Crystal record: SrScFe4Ge4 (C2/m)

This crystal was modelled from SrHfFe4Ge4 (C2/m; itself made from CeMn2Ge2 by substitution) by replacing Hf by Sc.

The geometry is from PBEsol (VASP, 500 eV cutoff) under symmetry constraints. Single-point runs followed with SCAN (VASP) and LDA (GPAW). Values from the machine-learned potential MACE-MPA-0 follow a separate relaxation.

Computing times, on virtual CPUs of a shared Intel Xeon server
Method | k-points | One run
PBEsol (VASP) | 9×9×5 | not given
LDA (GPAW) | 9×9×5 | 18 min on 8 CPUs
SCAN (VASP) | 9×9×5 | not given
MACE-MPA-0 | n/a | under 1 s on 1 CPU
One run is the wall time to compute the 10-atom cell from scratch, at fixed geometry with those k-points, plus any analysis of its bands, orbitals and charges, which differs between methods.

The density of states is a broadened average over interpolated bands, and can be 20% or more from the value at the Fermi level itself. The spins were started parallel, and another order may lie lower.

{"space_group": "C2/m (No. 12)", "abc_angstrom": [11.076, 3.903, 7.737], "angles": [90, 109.99, 90], "sites": [["Fe", "4i", 0.2435, 0, 0.3799], ["Fe", "4i", 0.7469, 0, 0.1302], ["Ge", "4i", 0.6187, 0, 0.3211], ["Ge", "4i", 0.3685, 0, 0.1943], ["Sr", "2a", 0, 0, 0], ["Sc", "2c", 0, 0, 0.5]]}

Formation energy (eV/atom): PBEsol gives −0.350, MACE-MPA-0 gives −0.293
Spin moment per atom (μB): PBEsol gives 0.44, SCAN gives 0.88, LDA gives 0.39
Volume per atom (Å³): PBEsol gives 15.72, MACE-MPA-0 gives 16.43
Bulk modulus (GPa): MACE-MPA-0 gives 76
Density of states at E_F (states/eV per atom): PBEsol gives 0.98, SCAN gives 0.49, LDA gives 1.06

It has no band gap in PBEsol, and the states at the Fermi level are mainly Fe d.

At 0 K, MACE-MPA-0 finds it unstable, with imaginary vibration in a supercell of 80 atoms (down to 33i cm⁻¹).